Trigonal CsNa2BiBr6 from first principles

This crystal was modelled from KNa2BiBr6 (R3) by replacing K by Cs.

The geometry is from r2SCAN (our DFT code, 500 eV cutoff) under symmetry constraints. Single-point runs followed with the hybrid HSE06 (VASP). Values from PBEsol (our DFT code) follow a separate relaxation.

Computing times, on virtual CPUs of a shared AMD EPYC server
Method | k-points | One run
r2SCAN (our DFT code) | 4×4×4 | 72 s on 1 CPU
PBEsol (our DFT code) | 4×4×4 | 42 s on 1 CPU
r2SCAN+D3(BJ)-ATM (our DFT code) | 4×4×4 | 75 s on 2 CPUs
TASK (VASP) | 4×4×4 | not given
HSE06 (VASP) | 2×2×2 | not given
DD-PBE0 (VASP) | 2×2×2 | not given
HSE06+BSE (VASP) | 4×4×4 | not given
One run is the wall time to compute the 10-atom cell from scratch, at fixed geometry with those k-points, plus any analysis of its bands, orbitals and charges, which differs between methods. One run of DD-PBE0 (VASP) leaves out the run for its permittivity. The time of a method with +BSE in its name includes its semilocal bands and screening, but not the run whose gap it borrows.

Spin-orbit coupling is left out of the properties listed below, though the crystal holds Bi. The formation energy's elemental references include the Br2 molecule.

Band gap (eV): r2SCAN gives 3.94, HSE06 gives 4.45, PBEsol gives 3.54
Formation energy (eV/atom): r2SCAN gives −1.577, PBEsol gives −1.414
Volume per atom (Å³): r2SCAN gives 35.49, PBEsol gives 34.76
Mean static permittivity: r2SCAN gives 8.3, PBEsol gives 8.5
Bulk modulus (GPa): PBEsol gives 13
Harmonic-mean electron mass (m_e): PBEsol gives 1.070

In r2SCAN the gap is indirect; the valence edge is mainly Br p; the conduction edge is mainly Bi p and Br p. Excitons were added by the Bethe-Salpeter equation (HSE06+BSE, in VASP), on r2SCAN bands moved rigidly to the gap of HSE06. In tests, such excitons' binding energies lay 10 to 90% above those of published calculations. The ions are held still. In a polar crystal their screening weakens the real binding, at times severalfold if it is well under 1 eV. The equation's k-mesh and limited bands can put its refractive index 5% off, or 10% near the absorption edge. HSE06's gap is often 1 to 3 eV too narrow in a wide-gap crystal, and about 1 eV in a thin film, which puts the excitons too low by as much, and an index up to 15% too high. In HSE06+BSE, the lowest direct exciton's binding energy is 1.37 eV, the lowest bright exciton's energy is 3.18 eV and the mean refractive index at 589 nm is 2.11. The binding energy counts from the smallest direct gap, and that exciton is dark or weak.

At 0 K, r2SCAN finds no imaginary vibration at the zone centre.

data_CsNa2BiBr6
_symmetry_space_group_name_H-M 'R3'
_symmetry_Int_Tables_number 146
_cell_length_a 7.666
_cell_length_b 7.666
_cell_length_c 20.917
_cell_angle_alpha 90
_cell_angle_beta 90
_cell_angle_gamma 120
loop_
_atom_site_label
_atom_site_fract_x
_atom_site_fract_y
_atom_site_fract_z
Na1 0 0 0.1898
Na2 0 0 0.7138
Cs1 0 0 0.9804
Br1 0.0019 0.3365 0.1165
Br2 0.2257 0.3459 0.2763
Bi1 0 0 0.5212

Cs has 6 Br at 3.52 to 3.84 Å; Na has 6 Br at 2.94 to 3.07 Å; Bi has 6 Br at 2.85 to 2.94 Å.